Relaxed structures: CrNi2

One point defect at a time was put into CrNi2: Cr vacancy; Ni-on-Cr antisite; Ni vacancy. The perfect cell has 27 atoms. Its lattice was held, and the atoms relaxed.

A neutral Cr vacancy in CrNi2 (I4/mmm), 27-atom cell, relaxed in r2SCAN:
{"group": "I4/mmm", "cell": {"a": 7.311, "c": 10.724}, "sites": [["Cr", "8h", 0.1658, 0.1658, 0.5], ["Cr", "8i", 0, 0.3377, 0], ["Ni", "4e", 0, 0, 0.3308], ["Ni", "16m", 0.1656, 0.1656, 0.1635], ["Ni", "16n", 0, 0.3322, 0.3332]]}

A neutral Cr vacancy in CrNi2 (I4/mmm), 27-atom cell, relaxed in PBEsol:
{"group": "I4/mmm", "cell": {"a": 7.307, "c": 10.65}, "sites": [["Cr", "8h", 0.1659, 0.1659, 0.5], ["Cr", "8i", 0, 0.3364, 0], ["Ni", "4e", 0, 0, 0.3316], ["Ni", "16m", 0.1656, 0.1656, 0.1635], ["Ni", "16n", 0, 0.3324, 0.334]]}

A neutral Ni-on-Cr antisite in CrNi2 (I4/mmm), 27-atom cell, relaxed in r2SCAN:
{"group": "I4/mmm", "cell": {"a": 7.311, "c": 10.724}, "sites": [["Cr", "8h", 0.165, 0.165, 0.5], ["Cr", "8i", 0, 0.34, 0], ["Ni", "2a", 0, 0, 0], ["Ni", "4e", 0, 0, 0.3321], ["Ni", "16m", 0.167, 0.167, 0.1651], ["Ni", "16n", 0, 0.3329, 0.3339]]}

A neutral Ni-on-Cr antisite in CrNi2 (I4/mmm), 27-atom cell, relaxed in PBEsol:
{"group": "I4/mmm", "cell": {"a": 7.307, "c": 10.65}, "sites": [["Cr", "8h", 0.1654, 0.1654, 0.5], ["Cr", "8i", 0, 0.3383, 0], ["Ni", "2a", 0, 0, 0], ["Ni", "4e", 0, 0, 0.3331], ["Ni", "16m", 0.167, 0.167, 0.1652], ["Ni", "16n", 0, 0.3331, 0.3348]]}

A neutral Ni vacancy in CrNi2 (I4/mmm), 27-atom cell, relaxed in r2SCAN:
{"group": "I4mm", "cell": {"a": 7.311, "c": 10.724}, "sites": [["Cr", "2a", 0, 0, 0.6655], ["Cr", "8c", 0.1652, 0.1652, 0.1673], ["Cr", "8d", 0, 0.3345, 0.6677], ["Ni", "2a", 0, 0, 0.9993], ["Ni", "8c", 0.1666, 0.1666, 0.5004], ["Ni", "8c", 0.1675, 0.1675, 0.8326], ["Ni", "8d", 0, 0.3274, 0.3327], ["Ni", "8d", 0, 0.334, 0.0001]]}

A neutral Ni vacancy in CrNi2 (I4/mmm), 27-atom cell, relaxed in PBEsol:
{"group": "I4mm", "cell": {"a": 7.307, "c": 10.65}, "sites": [["Cr", "2a", 0, 0, 0.6655], ["Cr", "8c", 0.1652, 0.1652, 0.1673], ["Cr", "8d", 0, 0.3346, 0.6675], ["Ni", "2a", 0, 0, 0.9997], ["Ni", "8c", 0.1667, 0.1667, 0.5008], ["Ni", "8c", 0.1675, 0.1675, 0.8321], ["Ni", "8d", 0, 0.3279, 0.3325], ["Ni", "8d", 0, 0.3339, 0.0005]]}
